Relaxed structures from a DFT study of interstitial Cr in Ga2O3 (C2/m)

They can include metastable forms and reference structures, such as a clean host or a free molecule. Learned potentials proposed many of the starting structures, and made any amorphous part.

A periodic cell (CrGa32O48, charge +3, atomic moments summing to 2.7 μB), relaxed in r2SCAN:
81
Lattice="7.5168 1.5199 -5.6385 -6.1282 7.5993 -0.0024 4.7396 7.5993 5.6432" pbc="T T T"
O 3.368 6.089 -5.296
Ga 5.295 3.078 -4.742
Ga 5.257 6.072 -4.595
O 7.161 3.04 -4.279
O 1.031 7.605 -4.275
Ga 8.129 4.584 -4.003
Ga 2.009 6.068 -4.011
Ga 2.028 9.125 -3.992
O 4.77 1.514 -3.709
O 4.914 4.523 -3.464
O 4.862 7.568 -3.417
O 8.583 7.631 -2.252
O 2.498 6.101 -2.232
O 2.505 9.126 -2.209
O 2.485 12.155 -2.233
O 2.691 3.039 -2.148
Ga -1.134 9.115 -1.988
Ga 5.341 4.509 -1.674
Ga -0.774 6.125 -1.668
Ga 5.433 7.55 -1.692
Ga 5.462 10.671 -1.747
O 0.284 4.619 -1.43
O 6.365 6.011 -1.369
O 6.367 12.21 -1.384
O 0.114 7.762 -1.333
O 6.323 9.113 -1.283
O 0.112 10.484 -1.342
Ga 8.274 6.085 -1.106
Ga 2.17 7.597 -1.117
Ga 2.189 10.664 -1.11
Ga 2.14 1.545 -0.987
Ga 2.178 4.598 -1.039
Ga 8.247 9.102 -1.037
O 10.191 9.125 -0.462
O 4.081 7.635 -0.363
O 4.098 10.638 -0.379
O 4.051 13.659 -0.397
O 4.03 4.627 -0.336
O -2.082 6.068 -0.338
O -2.004 9.144 -0.314
Cr -0.07 9.148 0.227
O 1.979 3.073 0.348
O 1.973 6.186 0.328
O 8.137 7.545 0.284
O -4.142 7.626 0.342
O 1.856 9.145 0.3
O 8.132 10.69 0.298
O 1.986 12.098 0.335
Ga 4.367 9.147 0.779
Ga 3.91 15.157 0.91
Ga 3.88 6.123 1.007
Ga 3.873 12.177 1.005
Ga -2.326 7.562 1.121
Ga -2.335 10.738 1.132
O -0.352 4.592 1.336
O 5.784 6.146 1.427
O -0.417 7.682 1.384
O -0.42 10.635 1.362
O 5.775 12.101 1.419
O 6.014 9.123 1.512
Ga 0.588 6.156 1.613
Ga 0.596 12.145 1.622
Ga 6.962 7.548 1.716
Ga 6.957 10.699 1.72
Ga 2.115 9.152 2.127
O 3.464 4.68 2.219
O 3.486 7.802 2.168
O -2.703 9.15 2.19
O 3.483 10.499 2.182
O 3.534 13.685 2.181
O 1.146 12.165 3.388
O 1.017 9.138 3.482
O 1.321 15.252 3.485
Ga 4.072 7.631 3.973
Ga 4.056 10.701 3.994
Ga -2.114 12.213 3.961
O 5.031 9.166 4.242
O -1.081 13.722 4.222
Ga 0.736 10.703 4.6
Ga 0.824 13.678 4.58
O 2.676 10.665 5.23

A periodic cell (CrGa32O48, charge +2, atomic moments summing to 3.5 μB), relaxed in r2SCAN:
81
Lattice="7.5168 1.5199 -5.6385 -6.1282 7.5993 -0.0024 4.7396 7.5993 5.6432" pbc="T T T"
O 3.392 6.167 -5.168
Ga 5.525 6.087 -4.704
Ga 5.288 3.105 -4.578
O 0.978 7.629 -4.341
O 7.189 3.073 -4.219
Ga 1.774 6.006 -4.204
Ga 8.293 4.534 -3.964
Ga 2.011 9.117 -4.046
O 4.879 1.582 -3.466
O 4.915 4.775 -3.379
O 5.357 7.693 -3.364
Cr 3.712 6.96 -2.823
O 2.176 6.002 -2.293
O 2.623 8.858 -2.296
O 2.543 3.019 -2.219
O 8.715 7.616 -2.181
O 2.644 12.092 -2.205
Ga -0.762 6.038 -1.713
Ga -0.78 9.147 -1.706
Ga 5.442 10.7 -1.67
Ga 5.5 4.558 -1.629
O 0.215 4.516 -1.364
O 0.158 7.604 -1.42
Ga 5.775 7.663 -1.445
O 0.337 10.6 -1.445
O 6.439 12.218 -1.37
O 6.549 6.035 -1.328
O 6.549 9.266 -1.328
Ga 8.426 6.043 -1.052
Ga 2.234 10.585 -1.075
Ga 2.191 1.51 -1.04
Ga 2.13 4.493 -1.047
Ga 8.428 9.182 -1.05
Ga 1.957 7.585 -0.924
O 4.154 7.52 -0.478
O 4.084 4.568 -0.414
O -2.041 9.146 -0.351
O 10.236 9.159 -0.361
O 4.082 10.557 -0.402
O 4.117 13.663 -0.371
O -2.025 6.079 -0.318
O 2.048 3.02 0.329
O 2.033 6.078 0.301
O 8.149 7.61 0.348
O 2.036 9.098 0.299
O 2.035 12.113 0.341
O -4.074 7.594 0.394
O 8.186 10.718 0.374
Ga 3.959 6.062 0.979
Ga -2.108 7.673 1.017
Ga 3.944 9.083 1.003
Ga -2.183 10.652 1.023
Ga 3.846 12.096 1.031
Ga 3.841 15.228 1.03
O -0.194 7.645 1.326
O 5.84 9.061 1.348
O 5.727 12.011 1.298
O -0.169 4.553 1.386
O 5.852 6.069 1.381
O -0.274 10.667 1.359
Ga 0.757 6.109 1.689
Ga 6.861 7.569 1.71
Ga 0.747 9.176 1.684
Ga 6.835 10.579 1.652
Ga 0.735 12.169 1.695
O 3.544 7.571 2.136
O 3.533 4.571 2.153
O -2.527 9.14 2.197
O 3.506 10.571 2.175
O 3.541 13.656 2.16
O 1.257 9.185 3.441
O 1.211 12.188 3.483
O 1.223 15.191 3.472
Ga 4.018 7.588 3.922
Ga 4.006 10.584 3.938
Ga -2.102 12.188 3.914
O -1.094 13.69 4.24
O 5.026 9.09 4.261
Ga 0.819 10.672 4.613
Ga 0.799 13.697 4.641
O 2.715 10.664 5.316

A periodic cell (CrGa32O48, charge +2, atomic moments summing to 3.5 μB), relaxed in r2SCAN:
81
Lattice="7.5168 1.5199 -5.6385 -6.1282 7.5993 -0.0024 4.7396 7.5993 5.6432" pbc="T T T"
O 3.4 6.08 -5.336
Ga 5.337 6.076 -4.663
Ga 5.321 3.039 -4.65
O 7.223 3.068 -4.311
O 1.074 7.625 -4.278
Ga 2.107 6.138 -3.969
Ga 2.086 9.147 -4.001
Ga 8.248 4.559 -3.948
O 4.923 1.529 -3.487
O 4.926 4.559 -3.526
O 4.945 7.565 -3.486
O 2.551 3.039 -2.219
O 2.623 6.123 -2.229
O 8.703 7.63 -2.24
O 2.568 9.162 -2.225
O 2.594 12.17 -2.178
Ga 5.405 4.571 -1.751
Ga -0.687 6.116 -1.683
Ga 5.443 7.59 -1.718
Ga -0.706 9.144 -1.719
Ga 5.322 10.59 -1.742
O 6.433 9.139 -1.467
O 0.391 4.651 -1.375
O 6.43 6.067 -1.4
O 0.3 7.635 -1.41
O 0.285 10.666 -1.428
O 6.257 12.138 -1.431
Ga 2.277 1.476 -1.082
Ga 2.274 4.604 -1.08
Ga 8.328 6.107 -1.07
Ga 2.208 7.636 -1.091
Ga 8.322 9.128 -1.082
Ga 2.175 10.648 -1.035
Ga 8.025 12.155 -0.875
O 4.105 4.579 -0.402
O -2.062 6.03 -0.428
O 4.096 7.637 -0.414
O -2.033 9.097 -0.398
O 10.19 9.167 -0.407
O 4.075 13.697 -0.375
O 4.082 10.642 -0.343
O 2.001 3.042 0.309
O 2.032 6.129 0.311
O -4.098 7.559 0.322
O 8.178 7.591 0.313
O 8.142 10.643 0.304
O 2.036 9.159 0.359
O 2.023 12.115 0.432
Ga 4.052 12.201 0.934
Ga 3.86 6.129 0.999
Ga -2.237 7.565 1.004
Ga 4.005 9.08 0.962
Ga -2.289 10.63 0.992
Ga 3.916 15.198 1.029
O -0.279 4.541 1.346
O 5.749 6.182 1.309
O -0.338 7.557 1.332
O 5.898 9.105 1.289
O -0.409 10.611 1.271
O 5.921 12.195 1.3
Ga 0.443 12.205 1.448
Ga 0.591 9.093 1.536
Ga 0.708 6.066 1.624
Ga 6.874 7.603 1.639
Ga 6.823 10.635 1.666
O 3.522 4.585 2.132
O -2.648 9.095 2.134
O 3.527 7.652 2.168
O 3.571 13.61 2.186
O 3.949 10.596 2.253
Cr 2.209 10.926 2.841
O 1.135 9.289 3.345
O 0.845 12.148 3.346
O 1.223 15.152 3.396
Ga 4.009 7.599 3.93
Ga -2.161 12.188 3.897
Ga 4.374 10.627 4.204
O -1.145 13.679 4.241
O 5.133 9.014 4.27
Ga 0.757 13.699 4.577
O 2.746 10.675 5.165

A periodic cell (CrGa32O48, charge +1, atomic moments summing to 4.1 μB), relaxed in r2SCAN:
81
Lattice="7.5168 1.5199 -5.6385 -6.1282 7.5993 -0.0024 4.7396 7.5993 5.6432" pbc="T T T"
O 3.425 6.085 -5.333
Ga 5.292 3.024 -4.59
Ga 5.311 6.069 -4.627
O 7.196 3.053 -4.249
O 1.096 7.604 -4.23
Ga 2.077 9.144 -3.967
Ga 8.206 4.56 -3.938
Ga 2.177 6.139 -3.946
O 4.886 4.557 -3.463
O 4.922 7.571 -3.456
O 4.92 1.504 -3.434
O 2.568 3.026 -2.178
O 2.614 6.11 -2.177
O 8.694 7.589 -2.2
O 2.554 9.152 -2.192
O 2.565 12.161 -2.173
Ga 5.381 4.557 -1.708
Ga 5.401 7.569 -1.681
Ga -0.727 9.126 -1.665
Ga 5.397 10.59 -1.709
Ga -0.654 6.094 -1.636
O 6.4 6.057 -1.371
O 0.302 7.627 -1.368
O 6.407 9.088 -1.406
O 0.26 10.65 -1.378
O 0.367 4.594 -1.313
O 6.346 12.119 -1.348
Ga 2.225 1.488 -1.047
Ga 2.249 4.575 -1.041
Ga 8.312 6.08 -1.04
Ga 2.2 7.634 -1.048
Ga 8.308 9.104 -1.047
Ga 2.168 10.648 -1.023
O -2.052 6.052 -0.395
O 4.069 7.634 -0.367
O -2.064 9.086 -0.363
O 4.096 10.657 -0.358
O 4.103 13.674 -0.373
O 4.093 4.563 -0.348
O 10.189 9.121 -0.337
O 8.154 10.616 0.348
O 1.999 3.033 0.364
O 2.01 6.105 0.361
O -4.109 7.579 0.357
O 8.18 7.554 0.354
O 2.047 9.166 0.381
O 1.95 12.136 0.4
Ga 4.198 12.196 0.861
Ga 3.828 6.125 1.049
Ga -2.222 7.572 1.035
Ga 3.978 9.096 1.013
Ga -2.3 10.596 1.034
Ga 3.933 15.2 1.047
O 5.715 6.192 1.32
O 5.886 9.101 1.335
O -0.42 10.549 1.329
O -0.314 4.551 1.394
O -0.318 7.594 1.37
Ga 0.34 12.176 1.418
O 5.985 12.196 1.374
Ga 0.673 6.076 1.671
Ga 6.86 7.592 1.665
Ga 0.689 9.109 1.66
Ga 6.862 10.615 1.695
O 3.572 4.562 2.182
O 3.506 7.646 2.208
O -2.647 9.08 2.187
O 3.96 10.623 2.205
O 3.631 13.609 2.197
Cr 2.449 11.696 2.65
O 1.135 9.13 3.442
O 0.758 12.22 3.359
O 1.19 15.169 3.429
Ga -2.069 12.165 3.937
Ga 3.974 7.612 3.974
Ga 4.197 10.621 4.132
O 5.071 9.054 4.308
O -1.167 13.712 4.309
Ga 0.715 10.601 4.649
Ga 0.74 13.715 4.619
O 2.701 10.63 5.288

A periodic cell (CrGa32O48, charge +3, atomic moments summing to 2.7 μB), relaxed in r2SCAN:
81
Lattice="7.5168 1.5199 -5.6385 -6.1282 7.5993 -0.0024 4.7396 7.5993 5.6432" pbc="T T T"
O 3.441 6.025 -5.28
Ga 5.3 2.932 -4.637
Ga 5.306 6.12 -4.628
O 7.299 3.117 -4.329
O 1.184 7.686 -4.269
Ga 2.245 9.198 -3.962
Ga 2.094 6.14 -3.931
O 5.009 1.495 -3.443
O 5.229 4.529 -3.428
O 4.995 7.564 -3.443
Ga 7.264 4.533 -3.06
O 2.831 3.078 -2.258
O 2.697 6.071 -2.208
O 8.695 7.532 -2.174
O 2.593 9.157 -2.162
O 2.634 12.143 -2.055
Ga 5.513 7.556 -1.677
Ga -0.602 9.091 -1.678
Ga 5.344 10.545 -1.708
Ga 5.204 4.506 -1.552
Ga -0.571 6.002 -1.626
O 6.461 5.937 -1.507
O 0.349 10.718 -1.519
O 6.264 12.135 -1.501
O 0.389 4.461 -1.352
O 0.373 7.569 -1.366
O 6.492 9.113 -1.409
Ga 2.386 1.497 -1.131
Ga 2.266 4.566 -1.071
Ga 8.39 9.063 -1.051
Ga 2.273 7.593 -1.042
Ga 8.393 6.064 -0.904
Ga 2.275 10.613 -0.9
Ga 7.93 12.126 -0.821
O -1.982 5.996 -0.379
O 4.172 7.584 -0.358
O -1.927 9.077 -0.367
O 10.271 9.127 -0.39
O -1.839 2.995 -0.306
O 4.151 10.601 -0.308
O 4.142 13.694 -0.284
O 4.052 4.561 -0.224
Cr 0.15 2.991 -0.116
O 2.049 2.99 0.199
O 2.08 6.104 0.348
O -4.002 7.548 0.327
O 8.22 7.581 0.369
O 2.065 9.114 0.395
O 8.173 10.636 0.353
O 2.069 12.134 0.466
Ga -2.132 7.566 1.011
Ga 4.024 9.063 1.027
Ga 4.029 12.166 1.048
Ga 3.926 6.101 1.106
Ga -2.329 10.611 1.115
Ga 4.01 15.17 1.095
O -0.224 4.423 1.305
O -0.35 10.59 1.342
O 5.945 12.178 1.293
O 5.858 6.055 1.364
O -0.247 7.497 1.424
O 5.912 9.084 1.377
Ga 0.651 9.067 1.611
Ga 0.803 5.97 1.673
Ga 6.885 7.56 1.667
Ga 6.816 10.623 1.735
Ga 0.634 12.103 1.651
O 3.753 10.616 2.149
O 3.494 4.578 2.21
O -2.607 9.041 2.166
O 3.692 13.641 2.246
O 3.617 7.622 2.255
O 1.264 9.255 3.429
O 1.279 15.125 3.412
Ga 2.668 10.597 3.514
O 1.266 11.949 3.455
Ga 4.199 7.64 4.01
Ga -2.173 12.209 3.956
O -1.012 13.628 4.22
O 5.191 9.151 4.292
Ga 0.872 13.681 4.607

A periodic cell (CrGa64O96, charge +4, atomic moments summing to 1.8 μB), relaxed in r2SCAN:
161
Lattice="0 -12.1589 0 10.8679 0 5.6456 -2.7772 -6.0795 11.2817" pbc="T T T"
O -0.261 -10.48 1.286
O -0.263 -7.751 1.286
O -0.275 -4.623 1.387
O -0.276 -1.45 1.387
Ga 0.762 -12.077 1.676
Ga 0.763 -6.155 1.671
Ga 0.667 -3.036 1.667
O 3.462 -10.656 2.166
O 3.461 -7.578 2.167
O 3.541 -4.569 2.242
O 3.539 -1.51 2.243
Ga -0.309 -9.116 2.603
O 1.151 -3.037 3.43
O 1.121 -12.086 3.466
O 1.121 -6.146 3.463
O 1.186 -9.115 3.596
Ga 3.87 -10.701 3.937
Ga 3.87 -7.532 3.938
Ga 4.06 -4.558 4.003
Ga 4.059 -1.522 4.004
O 4.784 -9.117 4.175
O 5.039 -12.111 4.255
O 5.042 -6.125 4.255
O 5.064 -3.039 4.296
Ga 0.829 -13.676 4.585
Ga 6.916 -12.194 4.63
Ga 6.919 -6.038 4.634
Ga 0.829 -4.557 4.584
Ga 6.963 -3.037 4.631
Ga 0.825 -10.645 4.756
Ga 6.444 -9.112 4.837
Ga 0.826 -7.585 4.755
O 2.707 -13.657 5.292
O 8.81 -12.081 5.277
O 9.011 -9.12 5.323
O 8.813 -6.154 5.278
O 2.707 -4.575 5.292
O 8.842 -3.037 5.34
O 2.695 -10.655 5.362
O 2.695 -7.574 5.363
O 0.629 -12.15 6.017
O 6.724 -10.583 6.039
O 6.727 -7.644 6.041
O 0.628 -6.081 6.016
O 6.803 -4.58 6.029
O 0.659 -3.037 5.97
O 6.801 -1.492 6.028
O 0.629 -9.115 6.101
Ga 2.54 -12.17 6.729
Ga 8.59 -10.697 6.666
Ga 8.598 -7.532 6.668
Ga 2.541 -6.057 6.729
Ga 8.692 -4.544 6.731
Ga 2.536 -3.034 6.691
Ga 8.69 -1.529 6.73
Ga 2.537 -9.113 6.761
O -1.682 -13.673 7.042
O 4.459 -12.172 7.04
O 4.474 -9.114 6.993
O -1.717 -7.604 6.976
O 4.459 -6.057 7.039
O -1.682 -4.563 7.045
O 4.457 -3.035 7.033
Ga -0.679 -15.198 7.268
Ga 5.459 -13.686 7.344
Ga -0.712 -12.142 7.304
Ga -0.711 -6.094 7.306
Ga 5.458 -4.543 7.341
Ga 5.377 -10.654 7.422
Ga -0.738 -9.118 7.367
Ga 5.378 -7.575 7.42
O 2.186 -13.68 7.861
O 8.316 -12.136 7.857
O 2.206 -10.645 7.885
O 8.506 -9.116 7.874
O 2.203 -7.583 7.885
O 8.316 -6.094 7.858
O 2.187 -4.548 7.861
O 8.331 -3.037 7.876
O -0.107 -15.195 8.998
O 5.95 -13.657 9.111
O -0.223 -12.125 9.066
O 5.975 -10.595 9.146
O -0.248 -9.116 9.121
O 5.977 -7.638 9.144
O -0.222 -6.11 9.068
O 5.949 -4.574 9.109
Ga 2.694 -13.682 9.623
Ga 8.783 -12.14 9.64
Ga 8.785 -6.092 9.639
Ga 2.699 -4.551 9.621
Ga 8.811 -3.037 9.645
Ga 2.622 -10.646 9.666
Ga 2.62 -7.584 9.666
O 9.752 -10.519 9.773
Ga 8.49 -9.116 9.775
O 9.752 -7.713 9.773
O 3.686 -15.195 9.938
O 9.777 -13.651 9.928
O 3.663 -12.146 9.942
O 3.619 -9.115 9.929
O 3.665 -6.088 9.94
O 9.777 -4.581 9.931
O -2.45 -16.624 10.02
O -2.449 -13.775 10.022
Ga -0.416 -16.722 10.145
Ga -0.425 -13.67 10.148
Ga 5.585 -15.196 10.242
Ga 5.561 -12.152 10.279
Ga -0.591 -10.633 10.276
Ga 5.463 -9.116 10.348
Ga -0.593 -7.601 10.278
Ga 5.563 -6.081 10.277
O 1.362 -16.722 10.937
O 7.463 -15.196 10.933
O 1.356 -13.672 10.937
O 7.456 -12.13 10.958
O 1.298 -10.637 10.968
O 1.297 -7.597 10.968
O 7.458 -6.104 10.957
Cr -2.653 -15.203 11.094
O 7.313 -9.117 11.085
O -0.79 -15.201 11.449
O -0.747 -12.175 11.609
O -0.749 -6.064 11.613
O 5.39 -13.684 11.672
O 5.358 -10.667 11.701
O -0.767 -9.118 11.658
O 5.359 -7.569 11.7
O 5.39 -4.551 11.67
Ga 1.044 -15.195 12.342
Ga 7.315 -13.661 12.287
Ga 1.125 -12.142 12.329
Ga 1.123 -6.094 12.331
Ga 7.318 -4.571 12.284
Ga 7.22 -10.655 12.444
Ga 1.113 -9.118 12.377
Ga 7.222 -7.578 12.443
O 9.149 -10.631 12.62
O 2.976 -15.199 12.693
O 3.022 -12.159 12.733
O 3.03 -9.12 12.698
O 3.021 -6.08 12.732
Ga 3.979 -16.713 12.883
Ga 3.98 -13.685 12.885
Ga 4.018 -10.636 12.994
Ga 4.017 -7.602 12.992
O 7.013 -15.197 13.432
O 6.914 -12.223 13.542
O 6.913 -6.011 13.54
O 6.877 -9.117 13.569
O 4.538 -16.553 14.74
O 4.54 -13.847 14.742
Ga 5.904 -15.202 14.781
O 4.538 -10.653 14.755
O 4.538 -7.581 14.754
Ga 7.421 -12.214 15.294
Ga 7.398 -9.119 15.32
Ga 7.417 -6.026 15.292
O 8.37 -10.669 15.564
O 8.368 -7.568 15.564

A periodic cell (CrGa64O96, charge +2, atomic moments summing to 3.5 μB), relaxed in r2SCAN:
161
Lattice="0 -12.1589 0 10.8679 0 5.6456 -2.7772 -6.0795 11.2817" pbc="T T T"
O -0.314 -7.594 1.395
O -0.296 -4.593 1.387
Ga 0.372 -12.237 1.473
Ga 0.634 -9.12 1.596
Ga 0.716 -6.095 1.665
Ga 0.713 -3.094 1.676
O 3.577 -7.574 2.193
O 3.538 -4.514 2.204
O 3.558 -1.375 2.224
O 3.942 -10.534 2.27
Cr 2.245 -11.137 2.77
O 0.809 -12.218 3.371
O 1.199 -9.326 3.378
O 1.193 -6.131 3.439
O 1.169 -3.065 3.446
Ga 4.033 -7.549 3.964
Ga 4.02 -4.537 3.978
Ga 4.052 -1.508 3.997
Ga 4.342 -10.585 4.186
O 5.12 -12.201 4.307
O 5.124 -8.988 4.319
O 5.029 -6.044 4.258
O 5.031 -3.027 4.252
Ga 0.739 -13.747 4.618
Ga 7.013 -12.177 4.589
Ga 7.019 -9.055 4.587
Ga 0.822 -7.637 4.585
Ga 6.945 -6.052 4.597
Ga 0.81 -4.599 4.604
Ga 6.941 -3.056 4.593
Ga 0.571 -10.651 4.763
O 2.658 -13.653 5.241
O 2.718 -10.711 5.158
O 8.845 -12.168 5.292
O 8.842 -9.098 5.291
O 2.684 -7.658 5.256
O 8.838 -6.069 5.299
O 2.687 -4.568 5.287
O 8.813 -3.068 5.291
O 0.608 -12.16 5.991
O 6.746 -10.637 5.992
O 0.627 -9.14 5.988
O 6.781 -7.571 5.996
O 0.643 -6.107 6.002
O 6.759 -4.567 5.992
O 0.632 -3.049 6.003
O 6.754 -1.54 5.994
Ga 2.538 -12.178 6.651
Ga 8.571 -10.628 6.69
Ga 2.539 -9.121 6.679
Ga 8.644 -7.578 6.692
Ga 2.52 -6.084 6.684
Ga 8.652 -4.582 6.694
Ga 2.516 -3.054 6.685
Ga 8.573 -1.589 6.696
O -1.689 -13.688 7.042
O 4.438 -12.164 7.002
O -1.678 -10.633 7.012
O 10.461 -10.61 6.968
O 4.438 -9.147 6.991
O -1.675 -7.579 7.033
O 4.42 -6.101 7.005
O -1.678 -4.564 7.043
O 4.42 -3.053 6.996
O 10.468 -1.669 6.973
Ga -0.689 -15.202 7.334
Ga 5.42 -13.696 7.308
Ga -0.717 -12.165 7.338
Ga 5.444 -10.656 7.341
Ga -0.713 -9.106 7.332
Ga 5.436 -7.615 7.291
Ga -0.668 -6.069 7.342
Ga 5.424 -4.577 7.295
O 2.159 -13.679 7.819
O 8.307 -12.19 7.83
O 2.17 -10.649 7.794
O 8.242 -9.102 7.833
O 2.149 -7.612 7.829
O 2.141 -4.571 7.844
O 8.296 -6.089 7.866
O 8.244 -3.093 7.862
O -0.2 -15.196 9.107
O 5.915 -13.676 9.075
O -0.189 -12.146 9.087
O 5.935 -10.643 9.098
O -0.193 -9.113 9.087
O 5.897 -7.613 9.069
O -0.225 -6.068 9.144
O 5.896 -4.566 9.068
Ga 2.658 -13.673 9.588
Ga 8.715 -12.208 9.616
Ga 2.625 -10.645 9.591
Ga 8.69 -9.108 9.603
Ga 2.661 -7.607 9.593
Ga 8.801 -6.113 9.628
Ga 2.667 -4.558 9.599
Ga 8.747 -3.094 9.623
O 3.646 -15.193 9.883
O 9.714 -13.725 9.933
O 3.64 -12.149 9.883
O 9.645 -10.643 9.905
O 3.631 -9.133 9.89
O 9.799 -7.655 9.884
O 3.639 -6.087 9.905
O 9.784 -4.589 9.916
Ga 5.557 -15.201 10.232
Ga -0.561 -13.663 10.24
Ga -0.566 -10.633 10.244
Ga 5.539 -9.119 10.248
Ga -0.572 -7.612 10.236
Ga 5.564 -6.083 10.227
Ga -0.578 -16.694 10.282
Ga 5.545 -12.161 10.251
O 1.342 -16.717 10.948
O 7.437 -15.211 10.942
O 1.33 -13.661 10.915
O 1.311 -10.61 10.927
O 1.316 -7.568 10.927
O 7.458 -6.093 10.924
O 7.426 -12.162 10.951
O 7.424 -9.108 10.952
O 5.397 -13.664 11.625
O -0.73 -12.153 11.64
O 5.374 -10.626 11.646
O 5.397 -7.603 11.623
O 5.404 -4.558 11.619
O -0.707 -15.209 11.684
O -0.731 -9.066 11.655
O -0.756 -5.957 11.834
Ga 1.334 -6.079 12.223
Ga 1.251 -15.11 12.284
Ga 7.272 -13.676 12.336
Ga 1.152 -12.114 12.326
Ga 7.262 -10.633 12.345
Ga 1.139 -9.077 12.347
Ga 7.28 -7.594 12.327
Ga 7.285 -4.555 12.318
O 3.135 -15.145 12.626
O 3.048 -12.129 12.652
O 3.036 -9.074 12.669
O 3.158 -6.068 12.658
Ga 4.092 -13.617 12.948
Ga 4.032 -10.606 12.943
Ga 4.107 -16.674 12.951
Ga 4.112 -7.603 12.961
O 6.909 -15.2 13.493
O 6.933 -12.152 13.503
O 6.937 -9.102 13.504
O 6.895 -6.07 13.476
O 4.516 -16.693 14.738
O 4.576 -13.624 14.713
O 4.525 -10.627 14.707
O 4.575 -7.617 14.728
Ga 7.38 -6.058 15.235
Ga 7.401 -15.181 15.259
Ga 7.397 -12.139 15.279
Ga 7.388 -9.098 15.285
O 8.387 -16.709 15.574
O 8.399 -13.666 15.579
O 8.402 -10.617 15.565
O 8.391 -7.566 15.593

A periodic cell (CrGa64O96, atomic moments summing to 3.3 μB), relaxed in r2SCAN:
161
Lattice="0 -12.1589 0 10.8679 0 5.6456 -2.7772 -6.0795 11.2817" pbc="T T T"
O -0.295 -4.562 1.379
Ga 0.65 -12.179 1.59
Ga 0.655 -9.106 1.591
Ga 0.694 -6.087 1.694
Ga 0.695 -3.038 1.695
O 3.671 -7.591 2.178
O 3.566 -4.564 2.207
O 3.657 -1.536 2.182
O 3.687 -10.642 2.283
O 1.42 -12.531 3.235
O 1.44 -8.744 3.229
Cr 1.883 -10.64 3.387
O 1.171 -6.043 3.458
O 1.167 -3.085 3.46
Ga 4.004 -7.587 3.971
Ga 4.025 -4.564 3.984
Ga 4.006 -1.54 3.972
Ga 4.354 -10.643 4.094
O 5.122 -12.259 4.276
O 5.123 -9.026 4.269
O 5.024 -6.078 4.267
O 5.026 -3.049 4.265
Ga 0.811 -13.706 4.597
Ga 7.007 -12.201 4.581
Ga 7.006 -9.081 4.584
Ga 0.812 -7.581 4.594
Ga 6.931 -6.07 4.595
Ga 0.813 -4.566 4.624
Ga 6.933 -3.054 4.596
Ga 0.242 -10.64 4.98
O 2.712 -13.681 5.313
O 8.842 -12.167 5.271
O 2.927 -10.642 5.325
O 8.842 -9.116 5.272
O 2.712 -7.602 5.314
O 8.828 -6.067 5.292
O 2.71 -4.563 5.312
O 8.829 -3.061 5.291
O 6.757 -10.642 5.97
O 6.782 -7.571 5.982
O 0.644 -6.083 6
O 6.774 -4.564 5.997
O 0.643 -3.042 6
O 6.782 -1.556 5.983
O 0.594 -12.246 6.074
O 0.596 -9.036 6.077
Ga 2.57 -12.153 6.663
Ga 8.609 -10.645 6.676
Ga 2.569 -9.13 6.666
Ga 8.649 -7.571 6.67
Ga 2.546 -6.087 6.7
Ga 8.664 -4.564 6.695
Ga 2.543 -3.04 6.7
Ga 8.647 -1.558 6.67
O -1.717 -13.705 7.034
O -1.627 -10.64 6.976
O 10.488 -10.642 7.021
O -1.716 -7.575 7.033
O 10.537 -7.581 6.979
O 4.454 -6.082 7.034
O -1.689 -4.562 7.029
O 4.454 -3.038 7.032
O 10.535 -1.546 6.978
O 4.476 -12.164 7.055
O 4.476 -9.114 7.051
Ga -0.687 -15.205 7.305
Ga 5.468 -13.684 7.314
Ga 5.467 -10.638 7.334
Ga 5.468 -7.594 7.314
Ga -0.684 -6.076 7.306
Ga 5.448 -4.56 7.309
Ga -0.73 -12.207 7.4
Ga -0.73 -9.072 7.402
O 2.186 -13.672 7.841
O 8.212 -12.198 7.788
O 2.153 -10.643 7.822
O 8.21 -9.091 7.787
O 2.187 -7.612 7.844
O 8.292 -6.074 7.857
O 2.171 -4.564 7.855
O 8.289 -3.056 7.858
O -0.196 -15.2 9.072
O 5.937 -13.675 9.094
O -0.213 -12.159 9.137
O 5.944 -10.643 9.109
O -0.212 -9.127 9.137
O 5.935 -7.611 9.094
O -0.196 -6.087 9.073
O 5.925 -4.564 9.082
Ga 2.655 -13.688 9.609
Ga 8.594 -12.243 9.567
Ga 2.62 -10.647 9.598
Ga 8.594 -9.05 9.566
Ga 2.654 -7.606 9.613
Ga 8.784 -6.086 9.627
Ga 2.661 -4.567 9.623
Ga 8.783 -3.052 9.627
O 3.658 -15.204 9.896
O 9.754 -13.655 9.878
O 3.633 -12.155 9.9
O 9.393 -10.646 9.9
O 3.633 -9.138 9.9
O 9.758 -7.64 9.874
O 3.654 -6.087 9.905
O 9.769 -4.567 9.934
Ga -0.552 -16.722 10.225
Ga 5.565 -15.203 10.236
Ga 5.563 -6.084 10.237
Ga -0.564 -13.696 10.262
Ga 5.519 -12.165 10.265
Ga -0.591 -10.643 10.299
Ga 5.519 -9.122 10.264
Ga -0.565 -7.593 10.263
O 1.333 -16.723 10.948
O 7.449 -15.204 10.936
O 1.328 -13.684 10.92
O 1.311 -10.643 10.934
O 1.327 -7.603 10.925
O 7.448 -6.086 10.935
O 7.387 -12.205 10.973
O 7.387 -9.082 10.971
O -0.723 -15.215 11.615
O 5.363 -13.699 11.643
O 5.386 -10.642 11.649
O 5.363 -7.589 11.644
O -0.726 -6.072 11.616
O 5.4 -4.565 11.625
O -0.744 -12.175 11.668
O -0.743 -9.111 11.67
Ga 1.181 -15.191 12.317
Ga 7.243 -13.69 12.346
Ga 1.164 -12.152 12.324
Ga 7.287 -10.642 12.325
Ga 1.162 -9.132 12.329
Ga 7.245 -7.595 12.345
Ga 1.175 -6.096 12.321
Ga 7.28 -4.563 12.321
O 3.082 -15.213 12.642
O 3.069 -12.149 12.643
O 3.067 -9.133 12.645
O 3.075 -6.074 12.651
Ga 4.084 -16.725 12.937
Ga 4.036 -13.676 12.955
Ga 4.064 -10.64 12.957
Ga 4.037 -7.606 12.955
O 6.892 -15.215 13.491
O 6.941 -12.15 13.5
O 6.943 -9.134 13.5
O 6.892 -6.069 13.491
O 4.499 -16.72 14.722
O 4.575 -13.647 14.705
O 4.532 -10.642 14.725
O 4.577 -7.637 14.706
Ga 7.403 -15.207 15.251
Ga 7.387 -12.166 15.278
Ga 7.388 -9.124 15.278
Ga 7.403 -6.083 15.25
O 8.395 -13.687 15.546
O 8.395 -7.602 15.547
O 8.399 -16.724 15.558
O 8.39 -10.646 15.553
